Relaxed structures: Ga3AlN4

In Ga3AlN4, every Ga atom was replaced by Sc or In. Each began in the structure of Ga3AlN4, and the atoms and the lattice relaxed within its symmetry.

Sc3AlN4 (Cm), held on the lattice of Ga3AlN4, relaxed in PBEsol (Quantum ESPRESSO):
{"group": "Cm", "cell": {"a": 11.658, "b": 3.166, "c": 5.48, "beta": 118.03}, "sites": [["Al", "2a", 0.2422, 0, 0.5815], ["N", "2a", 0.0636, 0, 0.4312], ["N", "2a", 0.0687, 0.5, 0.8885], ["N", "2a", 0.2786, 0.5, 0.4544], ["N", "2a", 0.3295, 0, 0.9587], ["Sc", "2a", 0.0254, 0.5, 0.1963], ["Sc", "2a", 0.2598, 0.5, 0.0676], ["Sc", "2a", 0.4821, 0.5, 0.6719]]}
